Relaxed structures: Ga4P2AsSb

In Ga4P2AsSb, every Ga atom was replaced by Al or In. Each began in the structure of Ga4P2AsSb, and the atoms and the lattice relaxed within its symmetry.

Ga4P2AsSb (Pmm2), relaxed in PBE (Quantum ESPRESSO):
{"group": "Pmm2", "cell": {"a": 4.062, "b": 4.063, "c": 11.484}, "sites": [["As", "1b", 0, 0.5, 0.6113], ["Ga", "1a", 0, 0, 0.0231], ["Ga", "1a", 0, 0, 0.4861], ["Ga", "1d", 0.5, 0.5, 0.2547], ["Ga", "1d", 0.5, 0.5, 0.7361], ["P", "1b", 0, 0.5, 0.1389], ["P", "1c", 0.5, 0, 0.3704], ["Sb", "1c", 0.5, 0, 0.8795]]}

Al4P2AsSb (Pmm2), relaxed in PBE (Quantum ESPRESSO):
{"group": "Pmm2", "cell": {"a": 4.058, "b": 4.059, "c": 11.46}, "sites": [["Al", "1a", 0, 0, 0.0246], ["Al", "1a", 0, 0, 0.4854], ["Al", "1d", 0.5, 0.5, 0.2552], ["Al", "1d", 0.5, 0.5, 0.7348], ["As", "1b", 0, 0.5, 0.6101], ["P", "1b", 0, 0.5, 0.1401], ["P", "1c", 0.5, 0, 0.3702], ["Sb", "1c", 0.5, 0, 0.8796]]}

Al4P2AsSb (Pmm2), held on the lattice of Ga4P2AsSb, relaxed in PBE (Quantum ESPRESSO):
{"group": "Pmm2", "cell": {"a": 4.062, "b": 4.063, "c": 11.484}, "sites": [["Al", "1a", 0, 0, 0.0245], ["Al", "1a", 0, 0, 0.4855], ["Al", "1d", 0.5, 0.5, 0.2552], ["Al", "1d", 0.5, 0.5, 0.7348], ["As", "1b", 0, 0.5, 0.6101], ["P", "1b", 0, 0.5, 0.1401], ["P", "1c", 0.5, 0, 0.3702], ["Sb", "1c", 0.5, 0, 0.8796]]}
